Computed properties of CsRbAg4I6 (Amm2)

This crystal was built from CsAg2I3 (Cmcm; itself made from CsCu2I3 by substitution) by replacing 50% of the Cs by Rb in an ordered pattern.

Method
We optimised the atoms and lattice with plane-wave PBEsol in VASP, keeping the symmetry. We then ran the hybrid HSE06 (VASP) on the result. For comparison we relaxed it with the machine-learned potential PET-OMAD-S.

Computing times, on virtual CPUs of a shared server
Method | k-points | One run
PBEsol (VASP) | 3×3×5 | 4.4 min on 1 CPU
HSE06 (VASP) | 2×2×3 | 5.3 min on 8 CPUs
PET-OMAD-S | n/a | under 1 s on 1 CPU
One run is the wall time to compute the 12-atom cell from scratch, at fixed geometry with those k-points, plus any analysis of its bands, orbitals and charges, which differs between methods.

Spin-orbit coupling is left out of the properties listed below, though the crystal holds I. The formation energy's elemental references include the I2 molecule.

Structure
The crystal is orthorhombic (Amm2). Its primitive cell in extended XYZ format, in Å:
12
Lattice="5.5996 -6.9981 0 5.5996 6.9981 0 0 0 5.7989" pbc="T T T"
Ag 1.976 -0.008 2.903
Ag 9.223 -0.008 5.795
Ag 9.223 -0.008 2.903
Ag 1.976 -0.008 5.795
I 5.6 5.42 1.45
I 5.6 -5.416 4.349
I 7.818 -1.912 4.349
I 3.245 1.99 1.45
I 7.954 1.99 1.45
I 3.381 -1.912 4.349
Rb 5.6 -2.962 1.45
Cs 5.6 2.833 4.349

Stability
At 0 K, PBEsol finds a vibration that is very soft or unstable.

Properties
Property | Method and value
Band gap (eV) | PBEsol gives 2.16, HSE06 gives 3.33
Formation energy (eV/atom) | PBEsol gives −0.809, PET-OMAD-S gives −0.762
Volume per atom (Å³) | PBEsol gives 37.87, PET-OMAD-S gives 38.08
Bulk modulus (GPa) | PBEsol gives 12, PET-OMAD-S gives 10
Harmonic-mean electron mass (m_e) | PBEsol gives 0.256

In PBEsol the gap is direct; the valence edge is mainly I p.